Computed properties of Sc3RhNi2Sn3 (P-62m)

The starting structure is a calculated one from the Open Quantum Materials Database.

How was it computed?
The geometry is from r2SCAN (our DFT code, 500 eV cutoff) under symmetry constraints. Single-point runs followed with the hybrid HSE06 (our DFT code). Values from PBEsol (our DFT code) and the machine-learned potential PET-OMat-S follow a separate relaxation.

Computing times, on virtual CPUs of a shared AMD EPYC server
Method | k-points | One run
r2SCAN (our DFT code) | 5×5×9 | 42 s on 1 CPU
r2SCAN (VASP) | 5×5×9 | not given
PBEsol (our DFT code) | 5×5×9 | 29 s on 1 CPU
r2SCAN+rVV10 (our DFT code) | 5×5×9 | 34 s on 1 CPU
HSE06 (our DFT code) | 5×5×9 | 54 s on 6 CPUs
PET-OMat-S | n/a | under 1 s on 1 CPU
PBEsol+DMFT (w2dynamics) | 10×6×6 | not given
One run is the wall time to compute the 9-atom cell from scratch, at fixed geometry with those k-points, plus any analysis of its bands, orbitals and charges, which differs between methods. DMFT's k-points and times are for primitive cells, which can have fewer atoms, and one run covers its bands and all the iterations of its loop.

The properties listed below are for a state with no moment on Ni. HSE06 tends to make a metal's bands too wide and its moments too large, so a GGA is often nearer to measurement. The density of states is a broadened average over interpolated bands, and can be 20% or more from the value at the Fermi level itself.

Where are the atoms?
Hexagonal, P-62m (No. 189), with a = 7.292 Å, c = 3.529 Å
Sc 3f (0, 0.6055, 0)
Ni 2d (1/3, 2/3, 1/2)
Rh 1a (0, 0, 0)
Sn 3g (0, 0.2801, 1/2)

What is known of its stability?
At 0 K, PBEsol finds no imaginary vibration at the zone centre, though PET-OMat-S finds a vibration that is very soft or unstable.

What does the calculation predict?
Formation energy (eV/atom): r2SCAN gives −0.744, PBEsol gives −0.766, PET-OMat-S gives −0.710
Volume per atom (Å³): r2SCAN gives 18.06, PBEsol gives 17.66, PET-OMat-S gives 18.38
Bulk modulus (GPa): PBEsol gives 120, PET-OMat-S gives 112
Density of states at E_F (states/eV per atom): r2SCAN gives 0.37, HSE06 gives 0.29, PBEsol gives 0.40
Shear modulus (GPa): PBEsol gives 51, PET-OMat-S gives 58
Debye temperature from elasticity (K): PBEsol gives 334, PET-OMat-S gives 358
Highest phonon at Γ (cm⁻¹): PBEsol gives 253, PET-OMat-S gives 241

It has no band gap in r2SCAN. It has none in HSE06 either. Dynamical mean-field theory (PBEsol+DMFT in w2dynamics; U = 8.5 eV and J = 0.93 eV on Ni d; U = 4.5 eV and J = 0.67 eV on Rh d) describes the paramagnet at 600 K. Such results depend on U and J. The paramagnet is a Fermi liquid. It has a mass enhancement of 1.1 and no large unscreened d moment.